Relaxed structures: ZnGeP2

One point defect at a time was put into ZnGeP2: Zn vacancy; Zn-on-Ge antisite. The perfect cell has 32 atoms. Its lattice was held, and the atoms relaxed.

A neutral Zn vacancy in ZnGeP2 (P-4m2), 32-atom cell, spin-polarized, relaxed in r2SCAN (VASP):
{"group": "I-42m", "cell": {"a": 10.76, "c": 10.958}, "sites": [["Ge", "16j", 0.0018, 0.2477, 0.7495], ["P", "8i", 0.1106, 0.1106, 0.8784], ["P", "8i", 0.1288, 0.1288, 0.3791], ["P", "16j", 0.1236, 0.3729, 0.1238], ["Zn", "2b", 0, 0, 0.5], ["Zn", "4c", 0, 0.5, 0], ["Zn", "8i", 0.2414, 0.2414, 0.9987]]}

A neutral Zn vacancy in ZnGeP2 (P-4m2), 32-atom cell, spin-polarized, relaxed in PBEsol (VASP) (doubtful):
{"group": "I-42m", "cell": {"a": 10.749, "c": 10.901}, "sites": [["Ge", "16j", 0.0025, 0.2464, 0.7515], ["P", "8i", 0.1077, 0.1077, 0.884], ["P", "8i", 0.1285, 0.1285, 0.3791], ["P", "16j", 0.1246, 0.3729, 0.1233], ["Zn", "2b", 0, 0, 0.5], ["Zn", "4c", 0, 0.5, 0], ["Zn", "8i", 0.2411, 0.2411, 0.9963]]}

A neutral Zn-on-Ge antisite in ZnGeP2 (P-4m2), 32-atom cell, relaxed in r2SCAN (VASP):
{"group": "I-42m", "cell": {"a": 10.76, "c": 10.958}, "sites": [["Ge", "2a", 0, 0, 0], ["Ge", "4c", 0, 0.5, 0], ["Ge", "8i", 0.2496, 0.2496, 0.496], ["P", "8i", 0.1237, 0.1237, 0.8726], ["P", "8i", 0.126, 0.126, 0.3751], ["P", "16j", 0.1247, 0.3742, 0.6254], ["Zn", "2b", 0, 0, 0.5], ["Zn", "16j", 0.0031, 0.2495, 0.2509]]}

A neutral Zn-on-Ge antisite in ZnGeP2 (P-4m2), 32-atom cell, relaxed in PBEsol (VASP):
{"group": "I-42m", "cell": {"a": 10.749, "c": 10.901}, "sites": [["Ge", "2a", 0, 0, 0], ["Ge", "4c", 0, 0.5, 0], ["Ge", "8i", 0.2494, 0.2494, 0.496], ["P", "8i", 0.1238, 0.1238, 0.8716], ["P", "8i", 0.1252, 0.1252, 0.3747], ["P", "16j", 0.1247, 0.3741, 0.6265], ["Zn", "2b", 0, 0, 0.5], ["Zn", "16j", 0.0032, 0.2495, 0.2508]]}
